Relaxed structures: Rb2ScAgF6

In Rb2ScAgF6, one F atom in 18 was replaced by O, Cl or Br. All runs used one cell of 30 atoms, in which the atoms and the lattice relaxed.

Rb2ScAgF6 (I4/mmm), relaxed in r2SCAN (VASP):
{"group": "I4/mmm", "cell": {"a": 6.238, "c": 8.82}, "sites": [["Ag", "2a", 0, 0, 0], ["F", "4e", 0, 0, 0.2714], ["F", "8h", 0.2285, 0.2285, 0.5], ["Rb", "4d", 0, 0.5, 0.25], ["Sc", "2b", 0, 0, 0.5]]}

Rb2ScAgF6 (started in I4/mmm), relaxed in PBEsol (Quantum ESPRESSO):
{"group": "Fm-3m", "cell": {"a": 8.79}, "sites": [["Ag", "4a", 0, 0, 0], ["F", "24e", 0, 0, 0.2719], ["Rb", "8c", 0.25, 0.25, 0.25], ["Sc", "4b", 0, 0, 0.5]]}

O substituting for F in Rb2ScAgF6 (I4/mmm), 1 in 18, spin-polarized, relaxed in r2SCAN (VASP):
{"group": "Fmm2", "cell": {"a": 8.845, "b": 26.5, "c": 8.561}, "sites": [["Ag", "4a", 0, 0, 0.6793], ["Ag", "8c", 0, 0.1664, 0.166], ["F", "4a", 0, 0, 0.4122], ["F", "8c", 0, 0.0756, 0.1769], ["F", "8c", 0, 0.0889, 0.6549], ["F", "8c", 0, 0.1621, 0.8993], ["F", "8c", 0, 0.1702, 0.4338], ["F", "8c", 0, 0.2417, 0.6775], ["F", "8d", 0.2319, 0, 0.1683], ["F", "16e", 0.2274, 0.166, 0.6662], ["O", "4a", 0, 0, 0.9191], ["Rb", "8b", 0.25, 0.25, 0.4179], ["Rb", "16e", 0.2468, 0.0817, 0.4137], ["Sc", "4a", 0, 0, 0.1479], ["Sc", "8c", 0, 0.1657, 0.6665]]}

O substituting for F in Rb2ScAgF6 (I4/mmm), 1 in 18, spin-polarized, relaxed in PBEsol (Quantum ESPRESSO):
{"group": "Fmm2", "cell": {"a": 8.816, "b": 26.496, "c": 8.499}, "sites": [["Ag", "4a", 0, 0, 0.6801], ["Ag", "8c", 0, 0.1658, 0.1656], ["F", "4a", 0, 0, 0.4172], ["F", "8c", 0, 0.0754, 0.1794], ["F", "8c", 0, 0.0903, 0.6542], ["F", "8c", 0, 0.1633, 0.8996], ["F", "8c", 0, 0.1708, 0.4319], ["F", "8c", 0, 0.2421, 0.6752], ["F", "8d", 0.231, 0, 0.1701], ["F", "16e", 0.227, 0.1667, 0.6655], ["O", "4a", 0, 0, 0.9216], ["Rb", "8b", 0.25, 0.25, 0.4163], ["Rb", "16e", 0.2472, 0.0805, 0.4141], ["Sc", "4a", 0, 0, 0.1475], ["Sc", "8c", 0, 0.1663, 0.6655]]}

Cl substituting for F in Rb2ScAgF6 (I4/mmm), 1 in 18, relaxed in r2SCAN (VASP):
{"group": "Fmm2", "cell": {"a": 8.868, "b": 26.382, "c": 9.141}, "sites": [["Ag", "4a", 0, 0, 0.3453], ["Ag", "8c", 0, 0.166, 0.839], ["Cl", "4a", 0, 0, 0.0783], ["F", "4a", 0, 0, 0.5907], ["F", "8c", 0, 0.077, 0.8041], ["F", "8c", 0, 0.0934, 0.363], ["F", "8c", 0, 0.1632, 0.1152], ["F", "8c", 0, 0.1746, 0.5597], ["F", "8c", 0, 0.245, 0.3224], ["F", "8d", 0.2242, 0, 0.8152], ["F", "16e", 0.2287, 0.1687, 0.3371], ["Rb", "8b", 0.25, 0.25, 0.0901], ["Rb", "16e", 0.2409, 0.0892, 0.5843], ["Sc", "4a", 0, 0, 0.8069], ["Sc", "8c", 0, 0.1687, 0.3377]]}

Cl substituting for F in Rb2ScAgF6 (I4/mmm), 1 in 18, relaxed in PBEsol (Quantum ESPRESSO):
{"group": "Fmm2", "cell": {"a": 8.844, "b": 26.253, "c": 9.097}, "sites": [["Ag", "4a", 0, 0, 0.3423], ["Ag", "8c", 0, 0.1661, 0.8387], ["Cl", "4a", 0, 0, 0.0783], ["F", "4a", 0, 0, 0.5888], ["F", "8c", 0, 0.0769, 0.8022], ["F", "8c", 0, 0.0936, 0.368], ["F", "8c", 0, 0.1619, 0.1161], ["F", "8c", 0, 0.1759, 0.5592], ["F", "8c", 0, 0.2448, 0.3196], ["F", "8d", 0.2227, 0, 0.8167], ["F", "16e", 0.2282, 0.1686, 0.3372], ["Rb", "8b", 0.25, 0.25, 0.0924], ["Rb", "16e", 0.2413, 0.089, 0.5838], ["Sc", "4a", 0, 0, 0.8047], ["Sc", "8c", 0, 0.1686, 0.3382]]}

Br substituting for F in Rb2ScAgF6 (I4/mmm), 1 in 18, relaxed in r2SCAN (VASP):
{"group": "Fmm2", "cell": {"a": 8.88, "b": 26.289, "c": 9.326}, "sites": [["Ag", "4a", 0, 0, 0.3486], ["Ag", "8c", 0, 0.1655, 0.843], ["Br", "4a", 0, 0, 0.078], ["F", "4a", 0, 0, 0.5868], ["F", "8c", 0, 0.0776, 0.795], ["F", "8c", 0, 0.0942, 0.3678], ["F", "8c", 0, 0.1638, 0.12], ["F", "8c", 0, 0.1761, 0.5569], ["F", "8c", 0, 0.246, 0.3224], ["F", "8d", 0.2231, 0, 0.8069], ["F", "16e", 0.2288, 0.1695, 0.3381], ["Rb", "8b", 0.25, 0.25, 0.094], ["Rb", "16e", 0.2362, 0.092, 0.5865], ["Sc", "4a", 0, 0, 0.7979], ["Sc", "8c", 0, 0.1695, 0.3389]]}

Br substituting for F in Rb2ScAgF6 (I4/mmm), 1 in 18, relaxed in PBEsol (Quantum ESPRESSO):
{"group": "Fmm2", "cell": {"a": 8.849, "b": 26.141, "c": 9.305}, "sites": [["Ag", "4a", 0, 0, 0.3457], ["Ag", "8c", 0, 0.1657, 0.8425], ["Br", "4a", 0, 0, 0.0774], ["F", "4a", 0, 0, 0.5847], ["F", "8c", 0, 0.0776, 0.793], ["F", "8c", 0, 0.0945, 0.373], ["F", "8c", 0, 0.1625, 0.1216], ["F", "8c", 0, 0.1776, 0.5557], ["F", "8c", 0, 0.2459, 0.3189], ["F", "8d", 0.2216, 0, 0.8079], ["F", "16e", 0.2285, 0.1692, 0.3381], ["Rb", "8b", 0.25, 0.25, 0.0979], ["Rb", "16e", 0.2368, 0.092, 0.5862], ["Sc", "4a", 0, 0, 0.795], ["Sc", "8c", 0, 0.1694, 0.3394]]}
